KNi2F5 (Imma)

The starting structure is that of CsPd2F5 (Imma), with Pd replaced by Ni, and Cs replaced by K.

Method
VASP relaxed the atoms and the lattice in PBE+U, with PBE PAW potentials (F, K_sv, Ni_pv), a 520 eV cutoff, Gaussian smearing of 0.05 eV, U = 6.2 eV on Ni d and 5×5×5 k-points along the computed cell's own vectors. r2SCAN was run once at that geometry, with no U, from the same starting spins. The spins are collinear and spin–orbit coupling is left out, so no moment has an orbital part. An atom's moment is the part within a sphere round it, so the atoms' moments needn't add up to the cell's. In a test, such moments on V to Ni lay typically 0.2 to 0.4 μB from measured ordered moments. In a test, a search of spin orders like the one below ended with antiparallel spins for three in four known antiferromagnets, and with parallel ones for seven in eight ferromagnets.

Computing times, on virtual CPUs of a shared server
Method | k-points | Work | Runs | Total CPU time
PBE+U (VASP) | 5×5×5 | 1 cell of 16 atoms, relaxed | 4 | 18 h
r2SCAN (VASP) | 5×5×5 | 1 cell of 16 atoms, fixed geometry | 1 | 16 h
A total includes any relaxation, mostly from another method's geometry, and further runs for band edges, spin states, other properties or references, whose cells and meshes can differ.

A machine-learned potential finds that the relaxed structure, once disturbed, distorts and gains about 67 meV per atom or more. The PBE+U formation energy is against the pure elements, each relaxed by the same method but with no U on Ni. It includes the fitted corrections of Wang et al. (2021) that the Materials Project uses: −0.462 eV for each F and −2.541 eV for each Ni. In a test on known compounds, such values lay typically 0.05 eV per atom from measured enthalpies, and over 0.18 in one case of ten. It doesn't show whether the crystal is stable against other compounds.

Results
Net spin moment of the 16-atom cell: PBE+U gives 8.00 μB, r2SCAN gives 8.00 μB
Formation energy: PBE+U gives −2.409 eV/atom
Volume: PBE+U gives 14.74 Å³ per atom

In PBE+U the state given has parallel spins, and a gap at the computed k-points. Its spins started with sizes of 3 μB on Ni. The crystal was first relaxed from a start with parallel spins, and two other patterns of signs were then tried at that geometry. The first state is the one given. The nearest other had antiparallel spins that cancel, and lay 49 meV per atom of Ni above it. An order that wasn't tried may lie lower. The relaxation kept the symmetry of the atoms and their starting spins. Any distortions of under 0.02 Å were then averaged out.

Structure
The crystal is orthorhombic, Imma (No. 74), with a = 6.094 Å, b = 7.325 Å, c = 10.568 Å. These and the sites are of the conventional cell, and the computed one has 16 atoms.

Element | Site | Position | Spin moment in PBE+U (μB) | Spin moment in r2SCAN (μB)
F | 16j | 0.2466, 0.0662, 0.6218 | 0.06 | 0.09
F | 4e | 0, 1/4, 0.4214 | 0.05 | 0.07
K | 4e | 0, 1/4, 0.1072 | 0.00 | 0.00
Ni | 4d | 1/4, 1/4, 3/4 | 1.82 | 1.73
Ni | 4b | 0, 0, 1/2 | 1.85 | 1.78